Relaxed structures: Ge6TeSe5

A uniaxial stress strained Ge6TeSe5 along [001]. Positive strain is tensile. Indices refer to the conventional cell of the ordered crystal (Cm). On the hexagonal axes of the simpler crystal in which Te and Se aren't told apart, [001] is of the type <10-10>. The atoms and the rest of the lattice relaxed, so that the only stress is the imposed one.

Ge6TeSe5 (Cm), -1.2% uniaxial strain along [001], relaxed in PBEsol (GPAW):
{"group": "Cm", "cell": {"a": 7.066, "b": 11.91, "c": 6.774, "beta": 109.08}, "sites": [["Ge", "2a", 0.0052, 0.5, 0.4857], ["Ge", "2a", 0.4942, 0.5, 0.0008], ["Ge", "4b", 0.0019, 0.3255, 0.0076], ["Ge", "4b", 0.4909, 0.332, 0.4986], ["Se", "2a", 0.2847, 0.5, 0.2631], ["Se", "4b", 0.2844, 0.3341, 0.7613], ["Se", "4b", 0.2848, 0.1638, 0.2596], ["Te", "2a", 0.2808, 0, 0.7593]]}

Ge6TeSe5 (Cm), +1.2% uniaxial strain along [001], relaxed in PBEsol (GPAW):
{"group": "Cm", "cell": {"a": 6.986, "b": 11.837, "c": 6.938, "beta": 108.75}, "sites": [["Ge", "2a", 0.0047, 0.5, 0.4828], ["Ge", "2a", 0.4935, 0.5, 0.9968], ["Ge", "4b", 0.0031, 0.3251, 0.0045], ["Ge", "4b", 0.492, 0.3321, 0.4958], ["Se", "2a", 0.2847, 0.5, 0.2672], ["Se", "4b", 0.2838, 0.3338, 0.7644], ["Se", "4b", 0.2839, 0.1639, 0.2624], ["Te", "2a", 0.2805, 0, 0.7621]]}

Ge6TeSe5 (Cm), +2.4% uniaxial strain along [001], relaxed in PBEsol (GPAW):
{"group": "Cm", "cell": {"a": 6.855, "b": 11.877, "c": 7.021, "beta": 108.94}, "sites": [["Ge", "2a", 0.0031, 0, 0.0038], ["Ge", "2a", 0.4915, 0, 0.5178], ["Ge", "4b", 0.4816, 0.1755, 0.0085], ["Ge", "4b", 0.4938, 0.3327, 0.5176], ["Se", "2a", 0.2255, 0, 0.7259], ["Se", "4b", 0.227, 0.1671, 0.2259], ["Se", "4b", 0.2288, 0.3371, 0.7276], ["Te", "2a", 0.2283, 0.5, 0.2302]]}

Ge6TeSe5 (Cm), +2.4% uniaxial strain along [001], other dimensions held, relaxed in PBEsol (GPAW):
{"group": "Cm", "cell": {"a": 7.046, "b": 11.875, "c": 7.02, "beta": 109.39}, "sites": [["Ge", "2a", 0.004, 0.5, 0.4823], ["Ge", "2a", 0.4935, 0.5, 0.9962], ["Ge", "4b", 0.0007, 0.3251, 0.0067], ["Ge", "4b", 0.4893, 0.3325, 0.4984], ["Se", "2a", 0.2859, 0.5, 0.2667], ["Se", "4b", 0.2857, 0.3339, 0.763], ["Se", "4b", 0.2862, 0.1641, 0.2604], ["Te", "2a", 0.2817, 0, 0.7609]]}
